Relaxed structures: Si5CGe4

Biaxial strain was applied to Si5CGe4 in the (001) plane. Positive strain is tensile. Indices refer to the conventional cell of the ordered crystal (I-4m2). The atoms and the rest of the lattice relaxed, so that the only stress is the imposed one.

Si5CGe4 (I-4m2), -1% biaxial strain in the (001) plane, relaxed in PBE (VASP):
{"group": "I-4m2", "cell": {"a": 3.738, "c": 27.099}, "sites": [["C", "2c", 0, 0.5, 0.25], ["Ge", "4f", 0, 0.5, 0.0537], ["Ge", "4f", 0, 0.5, 0.6605], ["Si", "2a", 0, 0, 0], ["Si", "4e", 0, 0, 0.2141], ["Si", "4e", 0, 0, 0.3927]]}

Si5CGe4 (I-4m2), +1% biaxial strain in the (001) plane, relaxed in PBE (VASP):
{"group": "I-4m2", "cell": {"a": 3.814, "c": 26.714}, "sites": [["C", "2c", 0, 0.5, 0.25], ["Ge", "4f", 0, 0.5, 0.0537], ["Ge", "4f", 0, 0.5, 0.6607], ["Si", "2a", 0, 0, 0], ["Si", "4e", 0, 0, 0.2141], ["Si", "4e", 0, 0, 0.3926]]}

Si5CGe4 (I-4m2), +2% biaxial strain in the (001) plane, relaxed in PBE (VASP):
{"group": "I-4m2", "cell": {"a": 3.852, "c": 26.518}, "sites": [["C", "2c", 0, 0.5, 0.25], ["Ge", "4f", 0, 0.5, 0.0537], ["Ge", "4f", 0, 0.5, 0.6608], ["Si", "2a", 0, 0, 0], ["Si", "4e", 0, 0, 0.2141], ["Si", "4e", 0, 0, 0.3925]]}

Si5CGe4 (I-4m2), +2% biaxial strain in the (001) plane, other dimensions held, relaxed in PBE (VASP):
{"group": "I-4m2", "cell": {"a": 3.852, "c": 26.908}, "sites": [["C", "2c", 0, 0.5, 0.25], ["Ge", "4f", 0, 0.5, 0.0536], ["Ge", "4f", 0, 0.5, 0.6605], ["Si", "2a", 0, 0, 0], ["Si", "4e", 0, 0, 0.2138], ["Si", "4e", 0, 0, 0.3927]]}
